Relaxed structures: MgZn4O5

Films of MgZn4O5 with (010) faces were cut to different thicknesses. Each has the bulk's composition, and bare surfaces. The in-plane lattice was held at the bulk's, and all atoms relaxed.

MgZn4O5 (Immm), relaxed in r2SCAN+D3(BJ) (our DFT code):
{"group": "Immm", "cell": {"a": 3.0, "b": 4.237, "c": 14.984}, "sites": [["Mg", "2a", 0, 0, 0], ["O", "2d", 0, 0.5, 0], ["O", "4j", 0, 0.5, 0.2003], ["O", "4j", 0, 0.5, 0.4023], ["Zn", "4i", 0, 0, 0.199], ["Zn", "4i", 0, 0, 0.4]]}

MgZn4O5 (Immm), relaxed in LDA (CP2K):
{"group": "Immm", "cell": {"a": 2.992, "b": 4.226, "c": 14.928}, "sites": [["Mg", "2a", 0, 0, 0], ["O", "2d", 0, 0.5, 0], ["O", "4j", 0, 0.5, 0.2003], ["O", "4j", 0, 0.5, 0.4014], ["Zn", "4i", 0, 0, 0.1993], ["Zn", "4i", 0, 0, 0.3995]]}

The (010) surface of MgZn4O5 (Immm), 4.3 Å film, relaxed in HSE06 (our DFT code):
20
Lattice="3.0139 0 0 0 15.0657 0 0 0 15.1272" pbc="T T F"
O 0 0 6.493
Zn 1.507 1.512 6.535
O 0 3.016 6.467
Zn 1.507 4.538 6.549
O 0 6.046 6.472
O 0 9.019 6.472
Zn 1.507 10.528 6.549
O 0 12.049 6.467
Zn 1.507 13.554 6.535
Mg 1.507 7.533 6.56
Mg 0 0 8.567
Zn 0 2.995 8.578
Zn 0 6.021 8.592
O 1.507 7.533 8.634
Zn 0 9.045 8.592
Zn 0 12.071 8.578
O 1.507 1.486 8.655
O 1.507 4.516 8.66
O 1.507 10.549 8.66
O 1.507 13.579 8.655

The (010) surface of MgZn4O5 (Immm), 4.3 Å film, relaxed in PBEsol (our DFT code):
20
Lattice="3.0124 0 0 0 15.0326 0 0 0 15.1272" pbc="T T F"
O 0 0 6.504
Zn 1.506 1.507 6.548
O 0 3.006 6.467
O 0 6.025 6.457
Mg 1.506 7.516 6.542
O 0 9.008 6.457
O 0 12.026 6.467
Zn 1.506 13.525 6.548
Zn 1.506 4.525 6.553
Zn 1.506 10.508 6.553
Mg 0 0 8.585
Zn 0 2.991 8.574
Zn 0 6.009 8.579
O 1.506 7.516 8.623
Zn 0 9.024 8.579
Zn 0 12.041 8.574
O 1.506 1.491 8.67
O 1.506 4.51 8.66
O 1.506 10.522 8.66
O 1.506 13.541 8.67

The (010) surface of MgZn4O5 (Immm), 4.3 Å film, relaxed in r2SCAN (our DFT code):
20
Lattice="3.012 0 0 0 15.0402 0 0 0 15.1272" pbc="T T F"
O 0 0 6.504
Zn 1.506 1.509 6.538
O 0 3.009 6.471
Zn 1.506 4.527 6.546
O 0 6.032 6.467
Mg 1.506 7.52 6.545
O 0 9.008 6.467
Zn 1.506 10.513 6.546
O 0 12.031 6.471
Zn 1.506 13.532 6.538
Mg 0 0 8.582
Zn 0 2.993 8.581
Zn 0 6.011 8.589
O 1.506 7.52 8.623
Zn 0 9.029 8.589
Zn 0 12.047 8.581
O 1.506 1.488 8.66
O 1.506 4.511 8.657
O 1.506 10.529 8.657
O 1.506 13.552 8.66

The (010) surface of MgZn4O5 (Immm), 4.3 Å film, relaxed in r2SCAN+D3(BJ) (our DFT code):
20
Lattice="3.0015 0 0 0 14.9784 0 0 0 15.1272" pbc="T T F"
O 0 0 6.503
Zn 1.501 1.503 6.536
O 0 2.997 6.468
Zn 1.501 4.509 6.543
O 0 6.007 6.465
Mg 1.501 7.489 6.543
O 0 8.971 6.465
Zn 1.501 10.47 6.543
O 0 11.981 6.468
Zn 1.501 13.475 6.536
Mg 0 0 8.584
Zn 0 2.981 8.585
Zn 0 5.986 8.592
O 1.501 7.489 8.624
Zn 0 8.992 8.592
Zn 0 11.998 8.585
O 1.501 1.482 8.663
O 1.501 4.492 8.659
O 1.501 10.487 8.659
O 1.501 13.496 8.663

The (010) surface of MgZn4O5 (Immm), 4.3 Å film, relaxed in LDA (CP2K):
20
Lattice="2.9931 0 0 0 14.9276 0 0 0 15.1272" pbc="T T F"
O 0 0 6.529
O 0 2.981 6.491
Zn 1.497 4.485 6.548
O 0 5.973 6.465
Mg 1.497 7.464 6.51
O 0 8.955 6.465
Zn 1.497 10.442 6.548
O 0 11.946 6.491
Zn 1.497 1.493 6.554
Zn 1.497 13.434 6.554
Mg 0 0 8.618
Zn 0 2.978 8.58
O 1.497 4.482 8.637
Zn 0 5.971 8.574
O 1.497 7.464 8.599
Zn 0 8.957 8.574
O 1.497 10.445 8.637
Zn 0 11.949 8.58
O 1.497 1.491 8.663
O 1.497 13.437 8.663

The (010) surface of MgZn4O5 (Immm), 6.4 Å film, relaxed in HSE06 (our DFT code):
30
Lattice="3.0139 0 0 0 15.0657 0 0 0 17.2544" pbc="T T F"
O 0 0 6.495
Zn 1.507 1.504 6.517
O 0 3.012 6.478
Zn 1.507 4.529 6.527
O 0 6.042 6.486
O 0 9.024 6.486
Zn 1.507 10.537 6.527
O 0 12.054 6.478
Zn 1.507 13.562 6.517
Mg 1.507 7.533 6.572
Mg 0 0 8.627
O 1.507 1.465 8.627
Zn 0 2.987 8.627
O 1.507 4.506 8.627
Zn 0 6.007 8.627
O 1.507 7.533 8.627
Zn 0 9.059 8.627
O 1.507 10.56 8.627
Zn 0 12.078 8.627
O 1.507 13.6 8.627
Zn 1.507 1.504 10.738
Zn 1.507 4.529 10.727
Mg 1.507 7.533 10.682
Zn 1.507 10.537 10.727
Zn 1.507 13.562 10.738
O 0 0 10.76
O 0 3.012 10.776
O 0 6.042 10.768
O 0 9.024 10.768
O 0 12.054 10.776

The (010) surface of MgZn4O5 (Immm), 6.4 Å film, relaxed in PBEsol (our DFT code):
30
Lattice="3.0124 0 0 0 15.0326 0 0 0 17.2544" pbc="T T F"
O 0 0 6.492
Zn 1.506 1.501 6.516
O 0 3.003 6.48
Zn 1.506 4.516 6.532
O 0 6.02 6.485
O 0 9.012 6.485
Zn 1.506 10.517 6.532
O 0 12.03 6.48
Zn 1.506 13.532 6.516
Mg 1.506 7.516 6.569
Mg 0 0 8.627
O 1.506 1.464 8.627
Zn 0 2.977 8.627
O 1.506 4.495 8.627
Zn 0 5.99 8.627
O 1.506 7.516 8.627
Zn 0 9.043 8.627
O 1.506 10.538 8.627
Zn 0 12.056 8.627
O 1.506 13.569 8.627
Zn 1.506 1.501 10.738
Zn 1.506 4.516 10.723
Mg 1.506 7.516 10.686
Zn 1.506 10.517 10.723
Zn 1.506 13.532 10.738
O 0 0 10.762
O 0 3.003 10.774
O 0 6.02 10.77
O 0 9.012 10.77
O 0 12.03 10.774

The (010) surface of MgZn4O5 (Immm), 6.4 Å film, relaxed in r2SCAN (our DFT code):
30
Lattice="3.012 0 0 0 15.0402 0 0 0 17.2544" pbc="T T F"
O 0 0 6.497
Zn 1.506 1.502 6.515
O 0 3.005 6.481
Zn 1.506 4.518 6.529
O 0 6.028 6.489
O 0 9.012 6.489
Zn 1.506 10.522 6.529
O 0 12.035 6.481
Zn 1.506 13.539 6.515
Mg 1.506 7.52 6.567
Mg 0 0 8.627
O 1.506 1.463 8.627
Zn 0 2.981 8.627
O 1.506 4.496 8.627
Zn 0 5.995 8.627
O 1.506 7.52 8.627
Zn 0 9.045 8.627
O 1.506 10.544 8.627
Zn 0 12.059 8.627
O 1.506 13.577 8.627
Zn 1.506 1.502 10.74
Zn 1.506 4.518 10.726
Mg 1.506 7.52 10.687
Zn 1.506 10.522 10.726
Zn 1.506 13.539 10.74
O 0 0 10.757
O 0 3.005 10.773
O 0 6.028 10.766
O 0 9.012 10.766
O 0 12.035 10.773

The (010) surface of MgZn4O5 (Immm), 6.4 Å film, relaxed in r2SCAN+D3(BJ) (our DFT code):
30
Lattice="3.0015 0 0 0 14.9784 0 0 0 17.2544" pbc="T T F"
O 0 0 6.497
Zn 1.501 1.496 6.514
O 0 2.993 6.478
Zn 1.501 4.5 6.526
O 0 6.004 6.487
O 0 8.975 6.487
Zn 1.501 10.478 6.526
O 0 11.985 6.478
Zn 1.501 13.482 6.514
Mg 1.501 7.489 6.567
Mg 0 0 8.627
O 1.501 1.458 8.627
Zn 0 2.969 8.627
O 1.501 4.477 8.627
Zn 0 5.97 8.627
O 1.501 7.489 8.627
Zn 0 9.008 8.627
O 1.501 10.501 8.627
Zn 0 12.01 8.627
O 1.501 13.52 8.627
Zn 1.501 1.496 10.741
Zn 1.501 4.5 10.728
Mg 1.501 7.489 10.688
Zn 1.501 10.478 10.728
Zn 1.501 13.482 10.741
O 0 0 10.757
O 0 2.993 10.777
O 0 6.004 10.768
O 0 8.975 10.768
O 0 11.985 10.777

The (010) surface of MgZn4O5 (Immm), 8.5 Å film, relaxed in HSE06 (our DFT code):
40
Lattice="3.0139 0 0 0 15.0657 0 0 0 19.3816" pbc="T T F"
O 0 0 6.503
Zn 1.507 1.501 6.525
O 0 3.013 6.476
Zn 1.507 4.532 6.527
O 0 6.042 6.476
O 0 9.024 6.476
Zn 1.507 10.533 6.527
O 0 12.053 6.476
Zn 1.507 13.564 6.525
Mg 1.507 7.533 6.567
Mg 0 0 8.638
O 1.507 1.469 8.638
Zn 0 2.996 8.609
O 1.507 4.513 8.635
Zn 0 6.015 8.614
O 1.507 7.533 8.627
Zn 0 9.051 8.614
O 1.507 10.553 8.635
Zn 0 12.069 8.609
O 1.507 13.596 8.638
O 0 3.02 10.746
O 0 6.063 10.744
Mg 1.507 7.533 10.744
O 0 9.002 10.744
O 0 12.045 10.746
O 0 0 10.754
Zn 1.507 1.518 10.768
Zn 1.507 4.537 10.773
Zn 1.507 10.529 10.773
Zn 1.507 13.548 10.768
Mg 0 0 12.815
O 1.507 1.491 12.906
Zn 0 3 12.854
O 1.507 4.52 12.905
Zn 0 6.031 12.856
O 1.507 7.533 12.878
Zn 0 9.034 12.856
O 1.507 10.546 12.905
Zn 0 12.065 12.854
O 1.507 13.575 12.906

The (010) surface of MgZn4O5 (Immm), 8.5 Å film, relaxed in PBEsol (our DFT code):
40
Lattice="3.0124 0 0 0 15.0326 0 0 0 19.3816" pbc="T T F"
O 0 0 6.509
Zn 1.506 1.497 6.533
O 0 3.003 6.481
Zn 1.506 4.518 6.535
O 0 6.019 6.471
O 0 9.013 6.471
Zn 1.506 10.515 6.535
O 0 12.03 6.481
Zn 1.506 13.535 6.533
Mg 1.506 7.516 6.559
Mg 0 0 8.647
O 1.506 1.469 8.645
Zn 0 2.987 8.61
O 1.506 4.503 8.64
Zn 0 5.997 8.607
O 1.506 7.516 8.622
Zn 0 9.035 8.607
O 1.506 10.53 8.64
Zn 0 12.046 8.61
O 1.506 13.563 8.645
O 0 3.014 10.742
O 0 6.047 10.737
Mg 1.506 7.516 10.735
O 0 8.986 10.737
O 0 12.019 10.742
O 0 0 10.76
Zn 1.506 1.519 10.774
Zn 1.506 4.529 10.771
Zn 1.506 10.503 10.771
Zn 1.506 13.514 10.774
Mg 0 0 12.822
Zn 0 2.998 12.847
Zn 0 6.019 12.849
Zn 0 9.014 12.849
Zn 0 12.034 12.847
O 1.506 1.497 12.911
O 1.506 4.513 12.9
O 1.506 7.516 12.873
O 1.506 10.519 12.9
O 1.506 13.536 12.911

The (010) surface of MgZn4O5 (Immm), 8.5 Å film, relaxed in r2SCAN (our DFT code):
40
Lattice="3.012 0 0 0 15.0402 0 0 0 19.3816" pbc="T T F"
O 0 0 6.511
Zn 1.506 1.499 6.528
O 0 3.005 6.482
Zn 1.506 4.521 6.529
O 0 6.027 6.477
O 0 9.013 6.477
Zn 1.506 10.519 6.529
O 0 12.035 6.482
Zn 1.506 13.542 6.528
Mg 1.506 7.52 6.559
Mg 0 0 8.644
O 1.506 1.467 8.642
Zn 0 2.99 8.612
O 1.506 4.504 8.636
Zn 0 6.003 8.612
O 1.506 7.52 8.623
Zn 0 9.038 8.612
O 1.506 10.536 8.636
Zn 0 12.05 8.612
O 1.506 13.573 8.642
O 0 3.016 10.745
O 0 6.053 10.74
Mg 1.506 7.52 10.737
O 0 8.988 10.74
O 0 12.024 10.745
O 0 0 10.758
Zn 1.506 1.517 10.77
Zn 1.506 4.53 10.769
Zn 1.506 10.51 10.769
Zn 1.506 13.523 10.77
Mg 0 0 12.822
O 1.506 1.493 12.905
Zn 0 2.999 12.853
O 1.506 4.515 12.9
Zn 0 6.022 12.854
O 1.506 7.52 12.871
Zn 0 9.019 12.854
O 1.506 10.525 12.9
Zn 0 12.041 12.853
O 1.506 13.547 12.905

The (010) surface of MgZn4O5 (Immm), 8.5 Å film, relaxed in r2SCAN+D3(BJ) (our DFT code):
40
Lattice="3.0015 0 0 0 14.9784 0 0 0 19.3816" pbc="T T F"
O 0 0 6.513
Zn 1.501 1.493 6.529
O 0 2.993 6.481
Zn 1.501 4.503 6.53
O 0 6.003 6.478
O 0 8.975 6.478
Zn 1.501 10.476 6.53
O 0 11.985 6.481
Zn 1.501 13.485 6.529
Mg 1.501 7.489 6.562
Mg 0 0 8.646
O 1.501 1.462 8.643
Zn 0 2.978 8.614
O 1.501 4.485 8.637
Zn 0 5.978 8.614
O 1.501 7.489 8.625
Zn 0 9.001 8.614
O 1.501 10.494 8.637
Zn 0 12.001 8.614
O 1.501 13.517 8.643
O 0 3.004 10.744
O 0 6.028 10.739
Mg 1.501 7.489 10.736
O 0 8.951 10.739
O 0 11.974 10.744
O 0 0 10.756
Zn 1.501 1.511 10.767
Zn 1.501 4.511 10.767
Zn 1.501 10.467 10.767
Zn 1.501 13.467 10.767
Mg 0 0 12.82
O 1.501 1.486 12.904
Zn 0 2.986 12.852
O 1.501 4.496 12.9
Zn 0 5.996 12.852
O 1.501 7.489 12.868
Zn 0 8.982 12.852
O 1.501 10.483 12.9
Zn 0 11.992 12.852
O 1.501 13.492 12.904

The (010) surface of MgZn4O5 (Immm), 8.5 Å film, relaxed in LDA (CP2K):
40
Lattice="2.9931 0 0 0 14.9276 0 0 0 19.3816" pbc="T T F"
O 0 0 6.526
Zn 1.496 1.489 6.543
O 0 2.981 6.512
O 0 5.966 6.499
O 0 8.962 6.499
O 0 11.947 6.512
Zn 1.496 13.439 6.543
Zn 1.496 4.48 6.551
Mg 1.496 7.464 6.554
Zn 1.496 10.448 6.551
Mg 0 0 8.648
O 1.496 1.466 8.645
Zn 0 2.969 8.623
O 1.496 4.472 8.646
Zn 0 5.955 8.618
O 1.496 7.464 8.627
Zn 0 8.973 8.618
O 1.496 10.456 8.646
Zn 0 11.958 8.623
O 1.496 13.462 8.645
O 0 2.992 10.735
O 0 5.998 10.736
Mg 1.496 7.464 10.734
O 0 8.929 10.736
O 0 11.936 10.735
O 0 0 10.755
Zn 1.496 1.509 10.764
Zn 1.496 4.494 10.759
Zn 1.496 10.433 10.759
Zn 1.496 13.418 10.764
Mg 0 0 12.828
Zn 0 2.984 12.831
Zn 0 5.975 12.839
Zn 0 8.952 12.839
Zn 0 11.944 12.831
O 1.496 1.498 12.883
O 1.496 4.483 12.87
O 1.496 7.464 12.855
O 1.496 10.445 12.87
O 1.496 13.429 12.883
